Relaxed structures from a DFT study of interstitial H in MoS2 (P63/mmc)

They can include metastable forms and reference structures, such as a clean host or a free molecule. Learned potentials proposed many of the starting structures, and made any amorphous part.

A periodic cell (HMo18S36, charge +1), relaxed in r2SCAN+rVV10:
55
Lattice="9.5196 0 0 4.7598 8.2442 0 0 0 12.4361" pbc="T T T"
S 1.591 0.9 1.566
S 4.762 0.902 1.567
S 7.934 0.9 1.566
S 3.177 3.65 1.566
S 6.347 3.649 1.566
S 9.522 3.651 1.565
S 4.762 6.396 1.566
S 7.934 6.398 1.566
S 11.109 6.398 1.566
Mo 3.172 1.815 3.119
Mo 6.342 1.814 3.119
Mo 9.517 1.813 3.112
Mo 4.757 4.56 3.12
Mo 7.928 4.561 3.118
Mo 11.106 4.561 3.119
Mo 6.342 7.306 3.119
Mo 9.517 7.308 3.119
Mo 12.691 7.306 3.12
S 1.59 0.9 4.668
S 4.762 0.901 4.671
S 7.935 0.9 4.667
S 3.176 3.65 4.672
S 6.348 3.65 4.672
S 9.522 3.651 4.667
S 4.762 6.395 4.673
S 7.935 6.396 4.671
S 11.109 6.396 4.671
H 9.525 1.798 6.493
S 3.189 1.817 7.77
S 6.333 1.816 7.77
S 4.763 4.564 7.779
S 7.923 4.576 7.764
S 11.118 4.574 7.769
S 6.353 7.295 7.764
S 9.52 7.311 7.772
S 12.687 7.296 7.769
S 9.525 1.813 7.879
Mo 1.634 0.877 9.324
Mo 4.765 0.906 9.326
Mo 7.9 0.879 9.323
Mo 3.177 3.65 9.331
Mo 6.358 3.649 9.329
Mo 9.525 3.698 9.321
Mo 4.766 6.405 9.33
Mo 7.935 6.396 9.325
Mo 11.115 6.396 9.326
S 9.522 1.814 10.844
S 3.181 1.813 10.889
S 6.343 1.812 10.887
S 4.764 4.564 10.881
S 7.933 4.57 10.888
S 11.11 4.567 10.888
S 6.355 7.304 10.889
S 9.519 7.308 10.88
S 12.689 7.305 10.887

A periodic cell (HMo18S36, charge -1), relaxed in r2SCAN+rVV10:
55
Lattice="9.5196 0 0 4.7598 8.2442 0 0 0 12.4361" pbc="T T T"
H 4.71 8.153 0.11
S 1.578 0.916 1.52
S 4.764 0.924 1.538
S 7.965 0.902 1.507
S 3.181 3.673 1.538
S 6.341 3.668 1.541
S 9.521 3.672 1.536
S 7.935 6.415 1.537
S 11.102 6.414 1.54
S 4.758 6.47 1.493
Mo 3.175 1.836 3.1
Mo 6.35 1.831 3.1
Mo 9.519 1.83 3.08
Mo 4.758 4.593 3.103
Mo 7.927 4.579 3.088
Mo 11.105 4.574 3.09
Mo 6.338 7.336 3.078
Mo 9.511 7.332 3.091
Mo 12.698 7.335 3.079
S 1.586 0.922 4.641
S 4.765 0.915 4.648
S 7.944 0.92 4.641
S 3.177 3.675 4.649
S 6.342 3.668 4.643
S 9.52 3.669 4.641
S 4.764 6.428 4.64
S 7.932 6.415 4.641
S 11.106 6.415 4.639
S 3.172 1.831 7.786
S 6.349 1.83 7.784
S 9.516 1.82 7.787
S 4.759 4.579 7.786
S 7.937 4.578 7.782
S 11.102 4.573 7.777
S 6.338 7.326 7.786
S 9.516 7.331 7.777
S 12.695 7.325 7.785
Mo 1.585 0.913 9.346
Mo 4.768 0.916 9.334
Mo 7.939 0.91 9.348
Mo 3.174 3.671 9.336
Mo 6.352 3.667 9.336
Mo 9.523 3.656 9.329
Mo 4.761 6.417 9.347
Mo 7.933 6.416 9.328
Mo 11.106 6.413 9.326
S 3.177 1.832 10.886
S 6.345 1.832 10.889
S 9.521 1.798 10.916
S 4.76 4.573 10.89
S 7.937 4.58 10.884
S 11.101 4.577 10.888
S 6.327 7.338 10.91
S 9.518 7.325 10.888
S 12.702 7.331 10.908

A periodic cell (HMo18S36, atomic moments summing to 0.8 μB), relaxed in r2SCAN+rVV10:
55
Lattice="9.5196 0 0 4.7598 8.2442 0 0 0 12.4361" pbc="T T T"
H 4.738 7.492 0.44
S 7.929 0.951 1.547
S 9.522 3.679 1.548
S 7.941 6.423 1.542
S 11.1 6.422 1.543
S 4.754 6.531 1.451
S 4.763 0.94 1.554
S 1.598 0.954 1.552
S 3.187 3.686 1.567
S 6.34 3.681 1.564
Mo 3.172 1.845 3.113
Mo 6.348 1.843 3.116
Mo 9.519 1.847 3.105
Mo 7.931 4.592 3.1
Mo 11.103 4.592 3.101
Mo 9.517 7.341 3.097
Mo 6.345 7.354 3.081
Mo 12.687 7.354 3.084
Mo 4.762 4.552 3.166
S 4.763 6.432 4.632
S 7.931 6.429 4.646
S 11.109 6.428 4.648
S 1.585 0.923 4.658
S 4.763 0.923 4.662
S 7.939 0.923 4.659
S 3.159 3.669 4.682
S 6.365 3.664 4.682
S 9.52 3.681 4.658
S 3.173 1.842 7.758
S 6.344 1.842 7.759
S 9.518 1.842 7.757
S 4.758 4.589 7.758
S 7.933 4.587 7.758
S 11.103 4.588 7.758
S 6.346 7.337 7.756
S 9.518 7.338 7.754
S 12.689 7.337 7.756
Mo 1.589 0.93 9.309
Mo 4.762 0.927 9.312
Mo 7.935 0.93 9.31
Mo 3.174 3.678 9.313
Mo 6.348 3.677 9.313
Mo 9.522 3.675 9.314
Mo 4.762 6.425 9.309
Mo 7.938 6.422 9.309
Mo 11.104 6.422 9.309
S 3.172 1.841 10.866
S 6.345 1.841 10.867
S 9.519 1.838 10.867
S 4.758 4.59 10.867
S 7.932 4.588 10.868
S 11.104 4.588 10.868
S 6.351 7.338 10.856
S 9.518 7.336 10.866
S 12.685 7.338 10.856

A periodic cell (HMo18S36, atomic moments summing to 0.9 μB), relaxed in r2SCAN+rVV10:
55
Lattice="9.5196 0 0 4.7598 8.2442 0 0 0 12.4361" pbc="T T T"
S 6.354 3.687 1.537
S 1.587 0.892 1.571
S 4.759 0.901 1.563
S 7.94 0.902 1.564
S 3.184 3.631 1.565
S 9.516 3.632 1.57
S 11.113 6.331 1.551
S 4.769 6.388 1.564
S 7.937 6.395 1.559
Mo 3.173 1.808 3.122
Mo 9.516 1.806 3.125
Mo 6.341 1.92 3.126
Mo 11.107 4.522 3.123
Mo 4.767 4.559 3.123
Mo 7.926 4.57 3.122
Mo 6.351 7.295 3.123
Mo 9.518 7.256 3.122
Mo 12.694 7.255 3.124
H 11.1 8.24 3.121
S 1.59 0.892 4.674
S 4.757 0.897 4.684
S 7.941 0.898 4.686
S 3.185 3.63 4.68
S 9.515 3.633 4.676
S 6.355 3.694 4.711
S 11.111 6.331 4.696
S 4.771 6.388 4.684
S 7.938 6.395 4.684
S 3.178 1.833 7.782
S 6.351 1.835 7.782
S 9.525 1.834 7.782
S 4.764 4.582 7.782
S 7.937 4.582 7.782
S 11.112 4.58 7.783
S 6.351 7.33 7.783
S 9.526 7.331 7.783
S 12.698 7.331 7.783
Mo 1.597 0.921 9.336
Mo 4.77 0.923 9.336
Mo 7.943 0.923 9.336
Mo 3.183 3.669 9.336
Mo 6.356 3.67 9.336
Mo 9.529 3.67 9.336
Mo 4.77 6.418 9.336
Mo 7.943 6.419 9.335
Mo 11.116 6.417 9.335
S 3.179 1.833 10.89
S 6.352 1.834 10.889
S 9.525 1.833 10.889
S 4.765 4.582 10.889
S 7.938 4.582 10.888
S 11.112 4.58 10.889
S 6.353 7.329 10.889
S 9.526 7.33 10.888
S 12.698 7.33 10.888

A periodic cell (HMo38S76, charge +1), relaxed in r2SCAN+rVV10:
115
Lattice="-11.1062 -8.2442 0 1.5866 -13.7404 0 -3.1732 -5.4962 12.4361" pbc="T T T"
S -7.932 -21.07 1.546
S -9.521 -18.319 1.546
S -6.345 -18.32 1.546
S -7.932 -15.572 1.546
S -4.76 -15.572 1.547
S -1.587 -15.574 1.547
S -9.521 -12.826 1.548
S -6.347 -12.825 1.546
S -3.175 -12.823 1.547
S -0.003 -12.826 1.546
S -11.107 -10.079 1.546
S -7.934 -10.077 1.547
S -4.762 -10.075 1.548
S -1.59 -10.075 1.546
S -6.347 -7.328 1.547
S -3.175 -7.328 1.548
S -0.002 -7.328 1.547
S -4.76 -4.58 1.548
S -1.587 -4.581 1.548
Mo -9.521 -20.153 3.095
Mo -6.345 -20.151 3.102
Mo -7.931 -17.403 3.101
Mo -4.76 -17.404 3.103
Mo -9.52 -14.658 3.102
Mo -6.347 -14.656 3.102
Mo -3.174 -14.656 3.102
Mo 0 -14.66 3.102
Mo -11.107 -11.91 3.103
Mo -7.934 -11.91 3.103
Mo -4.762 -11.908 3.102
Mo -1.59 -11.906 3.102
Mo -9.521 -9.164 3.102
Mo -6.349 -9.16 3.103
Mo -3.175 -9.16 3.103
Mo -0.004 -9.159 3.102
Mo -4.761 -6.412 3.103
Mo -1.588 -6.412 3.103
Mo -3.174 -3.665 3.103
S -7.931 -21.07 4.652
S -9.52 -18.317 4.652
S -6.345 -18.319 4.657
S -3.173 -18.32 4.658
S -11.108 -15.572 4.657
S -7.932 -15.572 4.657
S -4.759 -15.572 4.658
S -1.587 -15.574 4.658
S -9.52 -12.826 4.658
S -6.347 -12.825 4.658
S -3.176 -12.823 4.657
S -0.004 -12.826 4.652
S -11.107 -10.079 4.658
S -7.934 -10.078 4.658
S -4.762 -10.076 4.658
S -1.59 -10.075 4.658
S -6.346 -7.327 4.658
S -3.174 -7.328 4.659
S -1.588 -4.581 4.658
H -9.515 -20.161 6.498
S -11.116 -22.921 7.762
S -6.323 -20.153 7.762
S -11.116 -17.386 7.761
S -7.92 -17.387 7.761
S -4.76 -17.407 7.767
S -1.591 -17.41 7.765
S -6.343 -14.653 7.764
S -3.179 -14.661 7.765
S -12.694 -14.65 7.764
S -9.519 -14.649 7.764
S -11.107 -11.907 7.767
S -7.929 -11.914 7.764
S -4.763 -11.909 7.764
S -1.607 -11.908 7.762
S -9.508 -9.18 7.762
S -6.338 -9.165 7.764
S -3.17 -9.161 7.766
S -4.752 -6.415 7.765
S -9.517 -20.154 7.874
Mo -9.519 -23.815 9.324
Mo -11.149 -21.095 9.319
Mo -7.887 -21.096 9.32
Mo -12.69 -18.321 9.323
Mo -9.518 -18.269 9.319
Mo -6.346 -18.322 9.323
Mo -3.173 -18.324 9.323
Mo -11.109 -15.564 9.32
Mo -7.928 -15.565 9.32
Mo -4.761 -15.574 9.322
Mo -1.591 -15.581 9.321
Mo -12.694 -12.822 9.323
Mo -9.518 -12.822 9.322
Mo -6.345 -12.825 9.322
Mo -3.18 -12.825 9.321
Mo -7.927 -10.085 9.32
Mo -4.756 -10.079 9.322
Mo -6.336 -7.33 9.321
Mo -3.169 -7.328 9.322
S -9.518 -20.153 10.839
S -11.114 -22.911 10.882
S -7.923 -22.911 10.882
S -12.703 -20.156 10.882
S -6.332 -20.157 10.882
S -11.108 -17.393 10.881
S -7.929 -17.393 10.881
S -4.76 -17.407 10.878
S -1.59 -17.408 10.88
S -12.692 -14.652 10.88
S -9.519 -14.652 10.877
S -6.345 -14.655 10.879
S -3.176 -14.66 10.878
S -11.106 -11.907 10.878
S -7.93 -11.911 10.879
S -4.761 -11.909 10.88
S -6.341 -9.164 10.877
S -3.17 -9.162 10.878
S -4.754 -6.416 10.88

A periodic cell (HMo38S76, charge -1), relaxed in r2SCAN+rVV10:
115
Lattice="-11.1062 -8.2442 0 1.5866 -13.7404 0 -3.1732 -5.4962 12.4361" pbc="T T T"
H -11.103 -8.788 0.465
S -11.105 -9.907 1.368
S -7.928 -21.04 1.542
S -6.343 -18.311 1.549
S -1.588 -15.581 1.547
S -3.169 -12.818 1.547
S -0.001 -12.795 1.542
S -7.927 -10.084 1.547
S -9.518 -18.303 1.551
S -7.933 -15.559 1.555
S -4.755 -15.568 1.552
S -9.551 -12.801 1.579
S -6.352 -12.821 1.556
S -4.761 -10.072 1.552
S -1.586 -10.063 1.552
S -6.346 -7.32 1.551
S -3.17 -7.317 1.556
S 0.002 -7.314 1.568
S -4.75 -4.577 1.558
S -1.553 -4.557 1.578
Mo -9.518 -20.137 3.102
Mo -6.342 -20.14 3.111
Mo -7.929 -17.396 3.108
Mo -4.757 -17.401 3.107
Mo -9.513 -14.652 3.124
Mo -6.341 -14.652 3.11
Mo -3.165 -14.65 3.102
Mo 0.022 -14.643 3.066
Mo -7.941 -11.913 3.114
Mo -4.757 -11.907 3.106
Mo -1.589 -11.895 3.11
Mo -6.351 -9.154 3.103
Mo -3.175 -9.154 3.108
Mo 0.001 -9.153 3.112
Mo -9.539 -9.147 3.067
Mo -4.761 -6.409 3.111
Mo -1.589 -6.409 3.124
Mo -3.161 -3.669 3.115
Mo -11.105 -11.929 3.21
S -7.936 -21.072 4.651
S -9.516 -18.313 4.664
S -6.344 -18.312 4.666
S -3.172 -18.316 4.664
S -11.105 -15.571 4.673
S -7.922 -15.571 4.669
S -4.748 -15.567 4.66
S -1.573 -15.565 4.651
S -9.499 -12.837 4.701
S -6.342 -12.82 4.663
S -3.169 -12.822 4.661
S 0.005 -12.828 4.65
S -11.105 -10.051 4.651
S -7.943 -10.07 4.651
S -4.767 -10.074 4.658
S -1.589 -10.07 4.666
S -6.349 -7.328 4.664
S -3.179 -7.33 4.67
S -1.604 -4.594 4.702
S -11.108 -22.903 7.767
S -9.523 -20.156 7.766
S -6.353 -20.155 7.761
S -11.107 -17.411 7.763
S -7.936 -17.407 7.766
S -4.763 -17.405 7.764
S -1.588 -17.404 7.762
S -12.693 -14.659 7.759
S -9.518 -14.659 7.763
S -6.346 -14.658 7.767
S -3.173 -14.659 7.767
S -11.106 -11.908 7.762
S -7.933 -11.91 7.766
S -4.761 -11.912 7.766
S -1.588 -11.913 7.766
S -9.522 -9.164 7.766
S -6.35 -9.168 7.761
S -3.175 -9.166 7.762
S -4.763 -6.414 7.758
Mo -9.522 -23.818 9.322
Mo -11.108 -21.072 9.323
Mo -7.936 -21.072 9.321
Mo -12.695 -18.324 9.32
Mo -9.522 -18.324 9.322
Mo -6.349 -18.323 9.32
Mo -3.174 -18.323 9.317
Mo -11.105 -15.577 9.312
Mo -7.933 -15.575 9.321
Mo -4.76 -15.574 9.323
Mo -1.588 -15.576 9.322
Mo -12.695 -12.826 9.316
Mo -9.52 -12.827 9.319
Mo -6.348 -12.826 9.323
Mo -3.175 -12.828 9.324
Mo -7.935 -10.079 9.322
Mo -4.762 -10.079 9.32
Mo -6.351 -7.333 9.311
Mo -3.175 -7.33 9.315
S -11.108 -22.904 10.88
S -7.935 -22.902 10.879
S -12.695 -20.154 10.88
S -9.521 -20.155 10.88
S -6.346 -20.157 10.874
S -11.109 -17.406 10.877
S -7.934 -17.407 10.877
S -4.761 -17.409 10.875
S -1.588 -17.414 10.877
S -12.691 -14.659 10.867
S -9.523 -14.66 10.874
S -6.348 -14.659 10.879
S -3.174 -14.66 10.88
S -11.108 -11.912 10.875
S -7.935 -11.911 10.879
S -4.761 -11.909 10.88
S -6.347 -9.161 10.876
S -3.175 -9.162 10.873
S -4.766 -6.415 10.866

A periodic cell (HMo38S76, atomic moments summing to 0.8 μB), relaxed in r2SCAN+rVV10:
115
Lattice="-11.1062 -8.2442 0 1.5866 -13.7404 0 -3.1732 -5.4962 12.4361" pbc="T T T"
H -11.11 -8.989 0.448
S -11.105 -9.965 1.452
S -7.922 -21.04 1.559
S -9.518 -18.31 1.563
S -6.342 -18.31 1.561
S -7.932 -15.568 1.564
S -4.76 -15.566 1.559
S -1.594 -15.572 1.554
S -9.529 -12.822 1.578
S -6.348 -12.821 1.56
S -3.174 -12.815 1.557
S -0.007 -12.796 1.559
S -7.923 -10.076 1.553
S -4.757 -10.07 1.559
S -1.586 -10.065 1.563
S -6.341 -7.319 1.559
S -3.169 -7.322 1.564
S 0.002 -7.322 1.573
S -4.755 -4.575 1.562
S -1.574 -4.576 1.578
Mo -9.518 -20.143 3.118
Mo -6.339 -20.141 3.117
Mo -7.929 -17.4 3.119
Mo -4.756 -17.398 3.116
Mo -9.512 -14.657 3.128
Mo -6.345 -14.652 3.117
Mo -3.172 -14.649 3.111
Mo -0.003 -14.637 3.093
Mo -7.934 -11.903 3.115
Mo -4.76 -11.904 3.114
Mo -1.591 -11.897 3.117
Mo -6.346 -9.154 3.111
Mo -3.174 -9.154 3.118
Mo 0.002 -9.156 3.122
Mo -9.514 -9.141 3.092
Mo -4.757 -6.408 3.118
Mo -1.589 -6.412 3.128
Mo -3.168 -3.658 3.115
Mo -11.104 -11.948 3.18
S -11.105 -10.066 4.643
S -7.929 -21.066 4.667
S -9.516 -18.316 4.676
S -6.34 -18.314 4.674
S -3.17 -18.313 4.671
S -11.104 -15.573 4.681
S -7.923 -15.573 4.678
S -4.754 -15.565 4.67
S -1.582 -15.563 4.662
S -9.5 -12.835 4.7
S -6.345 -12.818 4.67
S -3.174 -12.819 4.67
S -0.001 -12.821 4.668
S -7.936 -10.067 4.661
S -4.763 -10.072 4.67
S -1.588 -10.071 4.675
S -6.344 -7.324 4.671
S -3.178 -7.329 4.678
S -1.602 -4.59 4.7
S -11.106 -22.9 7.77
S -9.521 -20.153 7.77
S -6.349 -20.153 7.766
S -11.105 -17.408 7.768
S -7.933 -17.405 7.77
S -4.761 -17.402 7.767
S -1.586 -17.401 7.766
S -12.69 -14.657 7.764
S -9.515 -14.657 7.767
S -6.345 -14.656 7.77
S -3.172 -14.655 7.771
S -11.104 -11.906 7.766
S -7.931 -11.909 7.77
S -4.759 -11.909 7.771
S -1.587 -11.909 7.771
S -9.52 -9.161 7.769
S -6.348 -9.164 7.766
S -3.173 -9.162 7.767
S -4.761 -6.412 7.764
Mo -9.519 -23.816 9.325
Mo -11.106 -21.068 9.327
Mo -7.934 -21.068 9.324
Mo -12.692 -18.32 9.325
Mo -9.519 -18.321 9.326
Mo -6.346 -18.321 9.323
Mo -3.173 -18.318 9.32
Mo -11.101 -15.575 9.319
Mo -7.931 -15.573 9.325
Mo -4.759 -15.572 9.326
Mo -1.586 -15.572 9.325
Mo -12.692 -12.822 9.319
Mo -9.519 -12.825 9.323
Mo -6.346 -12.824 9.326
Mo -3.173 -12.824 9.327
Mo -7.933 -10.076 9.325
Mo -4.76 -10.076 9.325
Mo -6.35 -7.33 9.318
Mo -3.173 -7.328 9.318
S -11.106 -22.901 10.882
S -7.933 -22.9 10.881
S -12.692 -20.151 10.883
S -9.519 -20.153 10.882
S -6.346 -20.154 10.878
S -11.106 -17.404 10.88
S -7.931 -17.405 10.88
S -4.759 -17.405 10.879
S -1.586 -17.406 10.878
S -12.686 -14.655 10.867
S -9.518 -14.657 10.879
S -6.345 -14.656 10.882
S -3.172 -14.656 10.882
S -11.106 -11.909 10.878
S -7.934 -11.909 10.881
S -4.76 -11.907 10.882
S -6.347 -9.16 10.88
S -3.174 -9.158 10.879
S -4.766 -6.411 10.867

A periodic cell (HMo18S36, charge +1), relaxed in r2SCAN+rVV10:
55
Lattice="9.5196 0 0 4.7598 8.2442 0 0 0 12.4361" pbc="T T T"
S 1.622 0.94 1.516
S 4.766 0.921 1.533
S 7.911 0.94 1.517
S 3.179 3.671 1.532
S 6.348 3.668 1.53
S 9.524 3.675 1.53
S 4.767 6.387 1.517
S 7.942 6.414 1.53
S 11.108 6.415 1.53
Mo 3.184 1.839 3.091
Mo 6.337 1.838 3.091
Mo 9.525 1.85 3.089
Mo 4.76 4.571 3.091
Mo 7.927 4.578 3.09
Mo 11.109 4.584 3.09
Mo 6.366 7.326 3.088
Mo 9.523 7.328 3.09
Mo 12.677 7.321 3.089
H 14.268 8.236 3.093
S 4.766 0.919 4.649
S 3.179 3.67 4.649
S 9.524 3.673 4.649
S 7.941 6.415 4.649
S 11.111 6.416 4.649
S 1.621 0.938 4.662
S 7.913 0.937 4.662
S 6.349 3.667 4.651
S 4.768 6.387 4.661
S 3.173 1.834 7.767
S 6.345 1.834 7.766
S 9.519 1.834 7.767
S 4.759 4.582 7.767
S 7.932 4.582 7.767
S 11.105 4.582 7.767
S 6.346 7.33 7.767
S 9.519 7.33 7.767
S 12.692 7.33 7.767
Mo 1.591 0.922 9.319
Mo 4.764 0.922 9.319
Mo 7.937 0.922 9.319
Mo 3.178 3.67 9.319
Mo 6.351 3.67 9.319
Mo 9.524 3.67 9.319
Mo 4.764 6.418 9.319
Mo 7.937 6.418 9.319
Mo 11.111 6.418 9.319
S 3.173 1.833 10.871
S 6.346 1.833 10.871
S 9.519 1.834 10.871
S 4.759 4.581 10.871
S 7.932 4.581 10.871
S 11.105 4.581 10.871
S 6.346 7.33 10.871
S 9.519 7.329 10.871
S 12.692 7.33 10.871

A periodic cell (HMo18S36, charge -1), relaxed in r2SCAN+rVV10:
55
Lattice="9.5196 0 0 4.7598 8.2442 0 0 0 12.4361" pbc="T T T"
S 4.752 0.868 1.524
S 6.35 3.66 1.528
S 1.585 0.889 1.57
S 7.965 0.875 1.581
S 3.178 3.644 1.558
S 9.528 3.624 1.58
S 4.763 6.399 1.571
S 7.947 6.38 1.561
S 11.12 6.379 1.581
Mo 6.338 1.815 3.014
Mo 3.196 1.799 3.102
Mo 7.93 4.545 3.115
Mo 11.114 4.537 3.127
Mo 4.774 4.55 3.098
Mo 6.364 7.293 3.12
Mo 9.523 7.301 3.116
Mo 9.529 1.773 3.162
Mo 12.718 7.302 3.16
S 4.815 0.899 4.648
S 6.358 3.593 4.642
S 1.639 0.881 4.67
S 3.202 3.629 4.663
S 9.524 3.639 4.679
S 4.794 6.369 4.685
S 7.951 6.378 4.67
S 11.104 6.374 4.678
S 8.082 0.791 4.858
H 9.052 0.219 5.749
S 3.201 1.817 7.786
S 6.37 1.818 7.788
S 9.547 1.817 7.791
S 4.786 4.565 7.784
S 7.96 4.565 7.785
S 11.13 4.564 7.786
S 6.366 7.319 7.779
S 9.546 7.313 7.782
S 12.713 7.308 7.79
Mo 1.615 0.903 9.342
Mo 4.79 0.9 9.341
Mo 7.962 0.903 9.341
Mo 3.202 3.655 9.341
Mo 6.375 3.653 9.341
Mo 9.548 3.652 9.345
Mo 4.787 6.4 9.339
Mo 7.959 6.403 9.339
Mo 11.13 6.396 9.346
S 3.201 1.817 10.895
S 6.372 1.816 10.896
S 9.545 1.816 10.898
S 4.786 4.565 10.895
S 7.958 4.568 10.894
S 11.131 4.563 10.899
S 6.369 7.312 10.895
S 9.541 7.309 10.898
S 12.717 7.31 10.896

A periodic cell (HMo38S76, charge -1), relaxed in r2SCAN+rVV10:
115
Lattice="-11.1062 -8.2442 0 1.5866 -13.7404 0 -3.1732 -5.4962 12.4361" pbc="T T T"
S -9.538 -18.306 1.507
S -7.943 -15.586 1.549
S -1.6 -15.589 1.549
S -9.529 -12.83 1.549
S -6.356 -12.841 1.546
S -3.195 -12.847 1.541
S -0.04 -12.848 1.506
S -4.768 -10.095 1.546
S -1.601 -10.09 1.539
S -3.178 -7.342 1.545
S -0.009 -7.331 1.542
S -4.775 -4.596 1.549
S -7.925 -21.092 1.562
S -6.362 -18.349 1.561
S -4.778 -15.599 1.552
S -11.11 -10.08 1.56
S -7.947 -10.082 1.56
S -6.363 -7.343 1.56
S -1.593 -4.585 1.555
Mo -9.556 -20.153 2.994
Mo -6.354 -20.189 3.146
Mo -7.957 -17.425 3.097
Mo -4.771 -17.427 3.111
Mo -9.527 -14.663 3.102
Mo -6.358 -14.668 3.106
Mo -3.187 -14.677 3.102
Mo -0.013 -14.656 3.096
Mo -11.11 -11.914 3.11
Mo -7.935 -11.926 3.101
Mo -4.769 -11.926 3.105
Mo -1.605 -11.929 3.087
Mo -9.508 -9.159 3.146
Mo -6.342 -9.18 3.11
Mo -3.18 -9.175 3.099
Mo -0.009 -9.169 3.087
Mo -4.758 -6.428 3.102
Mo -1.592 -6.423 3.103
Mo -3.19 -3.678 3.105
S -9.532 -18.376 4.63
S 0.022 -12.817 4.629
S -1.588 -10.098 4.642
S -6.365 -18.327 4.667
S -3.183 -18.339 4.664
S -11.11 -15.592 4.656
S -7.949 -15.596 4.654
S -4.774 -15.591 4.661
S -1.594 -15.58 4.655
S -9.525 -12.837 4.662
S -6.353 -12.843 4.667
S -3.178 -12.844 4.657
S -11.13 -10.086 4.665
S -7.922 -10.104 4.672
S -4.757 -10.098 4.663
S -6.327 -7.352 4.67
S -3.173 -7.347 4.66
S -1.596 -4.592 4.658
S -7.798 -21.167 4.851
H -8.415 -7.99 5.748
S -11.103 -22.897 7.769
S -9.519 -20.148 7.773
S -6.343 -20.146 7.778
S -11.104 -17.4 7.768
S -7.931 -17.402 7.768
S -4.76 -17.401 7.771
S -1.585 -17.401 7.771
S -12.691 -14.653 7.768
S -9.519 -14.652 7.769
S -6.345 -14.652 7.768
S -3.171 -14.652 7.767
S -11.106 -11.904 7.772
S -7.933 -11.905 7.771
S -4.759 -11.904 7.767
S -1.583 -11.904 7.766
S -9.523 -9.161 7.78
S -6.35 -9.155 7.769
S -3.172 -9.157 7.766
S -4.759 -6.408 7.771
Mo -9.523 -23.817 9.335
Mo -11.106 -21.067 9.327
Mo -7.933 -21.067 9.331
Mo -12.693 -18.318 9.325
Mo -9.519 -18.318 9.327
Mo -6.347 -18.315 9.333
Mo -3.173 -18.318 9.327
Mo -11.106 -15.571 9.326
Mo -7.934 -15.57 9.325
Mo -4.759 -15.569 9.325
Mo -1.586 -15.569 9.327
Mo -12.692 -12.825 9.327
Mo -9.52 -12.823 9.329
Mo -6.346 -12.821 9.325
Mo -3.172 -12.821 9.324
Mo -7.933 -10.074 9.33
Mo -4.759 -10.074 9.326
Mo -6.346 -7.328 9.329
Mo -3.172 -7.328 9.325
S -11.107 -22.896 10.886
S -7.932 -22.898 10.889
S -12.691 -20.148 10.882
S -9.519 -20.148 10.886
S -6.344 -20.149 10.887
S -11.106 -17.401 10.883
S -7.933 -17.398 10.886
S -4.758 -17.397 10.883
S -1.584 -17.401 10.884
S -12.692 -14.655 10.883
S -9.519 -14.654 10.884
S -6.345 -14.652 10.881
S -3.173 -14.651 10.881
S -11.106 -11.908 10.887
S -7.931 -11.906 10.885
S -4.758 -11.904 10.881
S -6.344 -9.158 10.885
S -3.172 -9.157 10.883
S -4.756 -6.409 10.883

A periodic cell (HMo18S36, charge +1), relaxed in r2SCAN+rVV10:
55
Lattice="9.5196 0 0 4.7598 8.2442 0 0 0 12.4361" pbc="T T T"
H 4.757 6.448 0.302
S 7.926 0.949 1.549
S 6.355 3.67 1.548
S 1.59 0.947 1.553
S 4.758 0.934 1.556
S 3.162 3.671 1.552
S 9.516 3.681 1.563
S 7.944 6.429 1.554
S 11.091 6.427 1.554
S 4.756 6.431 1.659
Mo 3.164 1.85 3.11
Mo 6.345 1.849 3.11
Mo 9.514 1.841 3.115
Mo 4.755 4.546 3.109
Mo 7.922 4.596 3.114
Mo 11.104 4.595 3.116
Mo 9.515 7.338 3.11
Mo 6.38 7.366 3.11
Mo 12.647 7.368 3.111
S 4.757 6.428 4.632
S 1.59 0.938 4.673
S 4.76 0.934 4.664
S 7.924 0.939 4.675
S 3.169 3.675 4.674
S 6.346 3.673 4.674
S 9.516 3.68 4.667
S 7.937 6.431 4.673
S 11.098 6.43 4.674
S 3.171 1.848 7.78
S 6.345 1.848 7.779
S 9.518 1.849 7.779
S 4.758 4.594 7.778
S 7.932 4.595 7.779
S 11.103 4.595 7.779
S 6.346 7.345 7.778
S 9.518 7.344 7.78
S 12.689 7.345 7.778
Mo 1.587 0.938 9.333
Mo 4.762 0.935 9.334
Mo 7.936 0.938 9.333
Mo 3.172 3.683 9.333
Mo 6.351 3.683 9.333
Mo 9.521 3.683 9.335
Mo 4.761 6.431 9.326
Mo 7.936 6.429 9.333
Mo 11.106 6.429 9.333
S 3.171 1.848 10.886
S 6.345 1.847 10.887
S 9.518 1.848 10.888
S 4.758 4.592 10.883
S 7.932 4.594 10.888
S 11.103 4.594 10.888
S 6.346 7.344 10.882
S 9.518 7.342 10.886
S 12.69 7.344 10.883

A periodic cell (HMo18S36, charge +1), relaxed in HSE06:
55
Lattice="9.5196 0 0 4.7598 8.2442 0 0 0 12.4361" pbc="T T T"
S 1.589 0.899 1.581
S 4.761 0.9 1.582
S 7.932 0.899 1.581
S 3.175 3.648 1.581
S 6.346 3.648 1.581
S 9.52 3.65 1.581
S 4.761 6.395 1.581
S 7.933 6.396 1.582
S 11.107 6.396 1.582
Mo 3.172 1.814 3.116
Mo 6.342 1.814 3.116
Mo 9.517 1.812 3.11
Mo 4.757 4.56 3.117
Mo 7.928 4.561 3.115
Mo 11.106 4.561 3.116
Mo 6.343 7.306 3.116
Mo 9.517 7.308 3.116
Mo 12.691 7.306 3.116
S 1.589 0.898 4.646
S 4.761 0.9 4.649
S 7.933 0.899 4.645
S 3.175 3.648 4.65
S 6.346 3.648 4.65
S 9.52 3.65 4.645
S 4.761 6.394 4.65
S 7.934 6.395 4.649
S 11.108 6.395 4.649
H 9.519 1.807 6.53
S 3.191 1.818 7.792
S 6.334 1.817 7.792
S 4.764 4.565 7.801
S 7.924 4.577 7.786
S 11.12 4.576 7.79
S 6.355 7.295 7.786
S 9.522 7.311 7.794
S 12.69 7.297 7.791
S 9.524 1.815 7.895
Mo 1.635 0.876 9.326
Mo 4.766 0.908 9.328
Mo 7.899 0.878 9.326
Mo 3.177 3.649 9.333
Mo 6.359 3.648 9.332
Mo 9.525 3.701 9.324
Mo 4.767 6.405 9.332
Mo 7.934 6.395 9.328
Mo 11.117 6.395 9.328
S 9.524 1.816 10.824
S 3.183 1.814 10.872
S 6.343 1.813 10.871
S 4.765 4.564 10.865
S 7.935 4.572 10.872
S 11.111 4.569 10.871
S 6.357 7.305 10.873
S 9.521 7.309 10.862
S 12.69 7.306 10.871
